VRhCd2 (Fm-3m)

This crystal was built from MnRhCd2 (Fm-3m; itself made from Be2MnRh by substitution) by replacing Mn by V.

How was it computed?
PBE: plane-wave DFT (VASP), gave the structure
MACE-MPA-0: machine-learned potential, relaxed for itself
r2SCAN: meta-GGA DFT (VASP), at the PBE geometry
PBEsol: plane-wave DFT (GPAW), relaxed for itself

Computing times, on virtual CPUs of a shared server
Method | k-points | One run
PBE (VASP) | 9×9×9 | not given
PBEsol (GPAW) | 9×9×9 | 46 s on 2 CPUs
r2SCAN (VASP) | 9×9×9 | not given
MACE-MPA-0 | n/a | under 1 s on 1 CPU
One run is the wall time to compute the 4-atom cell from scratch, at fixed geometry with those k-points, plus any analysis of its bands, orbitals and charges, which differs between methods.

A machine-learned potential finds that this structure, once disturbed, distorts and gains at least 152 meV per atom. The density of states is a broadened average over interpolated bands, and can be 20% or more from the value at the Fermi level itself. The orbitals' densities at the program's own Fermi level add up to more than the PBE density of states. Two such values in three are over 10% too low, and some by half. The properties listed below are for a state without spin. A further run found that under PBE a magnetic state lies lower, so the missing moment comes from the set-up and isn't that functional's prediction. The Fermi velocity is from interpolated bands, which at times puts it 10 to 20% too low.

What does the calculation predict?
Formation energy (eV/atom): PBE gives 0.278, MACE-MPA-0 gives 0.123, PBEsol gives 0.216
Volume per atom (Å³): PBE gives 16.90, MACE-MPA-0 gives 17.51, PBEsol gives 15.98
Bulk modulus (GPa): MACE-MPA-0 gives 99
Density of states at E_F (states/eV per atom): PBE gives 1.41, r2SCAN gives 1.27, PBEsol gives 1.30
Mean Fermi velocity (10⁵ m/s): PBE gives 1.2, r2SCAN gives 1.3, PBEsol gives 1.3

It has no band gap in PBE, and the states at the Fermi level are mainly V d.

What is known of its stability?
At 0 K, PBE finds almost no stiffness against one strain. In PBE it is unstable against its elements, as long as it has no moment.

Where are the atoms?
The crystal is cubic (Fm-3m). Its primitive cell in POSCAR format:
VRhCd2
1.0
0 3.2331 3.2331
3.2331 0 3.2331
3.2331 3.2331 0
V Rh Cd
1 1 2
Direct
0.5 0.5 0.5
0 0 0
0.75 0.75 0.75
0.25 0.25 0.25